Tetragonal Na4Be4As3P from first principles

This crystal was derived from NaBeP (P4/nmm) by replacing 75% of the P by As in an ordered pattern.

The geometry is from r2SCAN (our DFT code, 500 eV cutoff) under symmetry constraints. Single-point runs followed with the hybrid HSE06 (VASP). Values from PBEsol (our DFT code) follow a separate relaxation.

Computing times, on virtual CPUs of a shared AMD EPYC server
Method | k-points | One run
r2SCAN (our DFT code) | 5×5×5 | 40 s on 1 CPU
PBEsol (our DFT code) | 5×5×5 | 28 s on 1 CPU
r2SCAN+D3(BJ)-ATM (our DFT code) | 5×5×5 | 25 s on 1 CPU
r2SCAN-L (VASP) | 5×5×5 | not given
HSE06 (VASP) | 3×3×3 | not given
One run is the wall time to compute the 12-atom cell from scratch, at fixed geometry with those k-points, plus any analysis of its bands, orbitals and charges, which differs between methods.

The formation energy's elemental references include orthorhombic P.

The crystal is tetragonal (I4mm). Its primitive cell in POSCAR format:
Na4Be4As3P
1.0
-3.8562 3.8562 0
-3.8562 -3.8562 0
3.8562 0 6.7988
Be Na P As
4 4 1 3
Direct
0.0042 0.0042 0.9974
0.4933 0.4933 0.9974
0.0042 0.4933 0.9974
0.4933 0.0042 0.9974
0.9258 0.9258 0.3517
0.4262 0.4262 0.3524
0.5754 0.0754 0.6508
0.0754 0.5754 0.6508
0.1573 0.1573 0.8147
0.6515 0.6515 0.803
0.3468 0.8468 0.1935
0.8468 0.3468 0.1935

At 0 K, r2SCAN finds no imaginary vibration at the zone centre.

Property | r2SCAN | HSE06 | PBEsol
Band gap (eV) | 1.81 | 2.03 | 1.32
Formation energy (eV/atom) | −0.523 | n/a | −0.403
Volume per atom (Å³) | 16.85 | n/a | 16.68
Mean static permittivity | 12.5 | n/a | 13.5
Bulk modulus (GPa) | n/a | n/a | 48
Harmonic-mean hole mass (m_e) | 0.33 | n/a | 0.29

In r2SCAN the gap is indirect; the valence edge is mainly As p and P p; the conduction edge is mainly Na s.